Relaxed structures: YAgO2

Biaxial strain was applied to YAgO2 in the (0001) plane. Positive strain is tensile. Indices refer to the conventional cell of the ordered crystal (P63/mmc). The atoms and the rest of the lattice relaxed, so that the only stress is the imposed one.

YAgO2 (P63/mmc), +1.2% biaxial strain in the (0001) plane, relaxed in PBE (VASP):
{"group": "P6_3/mmc", "cell": {"a": 3.574, "c": 12.367}, "sites": [["Ag", "2c", "1/3", "2/3", 0.25], ["O", "4f", "1/3", "2/3", 0.0827], ["Y", "2a", 0, 0, 0]]}

YAgO2 (P63/mmc), +2.4% biaxial strain in the (0001) plane, relaxed in PBE (VASP):
{"group": "P6_3/mmc", "cell": {"a": 3.616, "c": 12.281}, "sites": [["Ag", "2c", "1/3", "2/3", 0.25], ["O", "4f", "1/3", "2/3", 0.0817], ["Y", "2a", 0, 0, 0]]}

YAgO2 (P63/mmc), +3.6% biaxial strain in the (0001) plane, relaxed in PBE (VASP):
{"group": "P6_3/mmc", "cell": {"a": 3.658, "c": 12.195}, "sites": [["Ag", "2c", "1/3", "2/3", 0.25], ["O", "4f", "1/3", "2/3", 0.0807], ["Y", "2a", 0, 0, 0]]}

YAgO2 (P63/mmc), +3.6% biaxial strain in the (0001) plane, other dimensions held, relaxed in PBE (VASP):
{"group": "P6_3/mmc", "cell": {"a": 3.658, "c": 12.454}, "sites": [["Ag", "2c", "1/3", "2/3", 0.25], ["O", "4f", "1/3", "2/3", 0.0816], ["Y", "2a", 0, 0, 0]]}
